Computed properties of Sb4Se5S (Cm)

Sb4Se5S was built from Sb2Te3 (R-3m) by replacing Te by S, then replacing 83.3% of the S by Se in an ordered pattern.

We optimised the atoms and lattice with plane-wave PBE+D3(BJ) in VASP, keeping the symmetry.

Computing times, on virtual CPUs of a shared server
Method | k-points | One run
PBE+D3(BJ) (VASP) | 7×4×7 | 4.1 min on 1 CPU
One run is the wall time to compute the 10-atom cell from scratch, at fixed geometry with those k-points, plus any analysis of its bands, orbitals and charges, which differs between methods.

The formation energy's elemental references include the S8 molecule.

{"space_group": "Cm (No. 8)", "abc_angstrom": [18.803, 4, 6.926], "angles": [90, 97.11, 90], "sites": [["Sb", "2a", 0.9014, 0, 0.2999], ["Sb", "2a", 0.3996, 0, 0.7999], ["Sb", "2a", 0.6005, 0, 0.2039], ["Sb", "2a", 0.1023, 0, 0.6968], ["S", "2a", 0.1757, 0, 0.3938], ["Se", "2a", 0.6858, 0, 0.8945], ["Se", "2a", 0.3162, 0, 0.1065], ["Se", "2a", 0.8159, 0, 0.6035], ["Se", "2a", 0.0018, 0, 0.0007], ["Se", "2a", 0.5009, 0, 0.5006]]}

Method | Formation energy (eV/atom) | Volume per atom (Å³)
PBE+D3(BJ) | −0.279 | 25.84

Its PBE+D3(BJ) energy of mixing from Sb2S3 and Sb2Se3 in the R-3m structure is +6 meV/atom.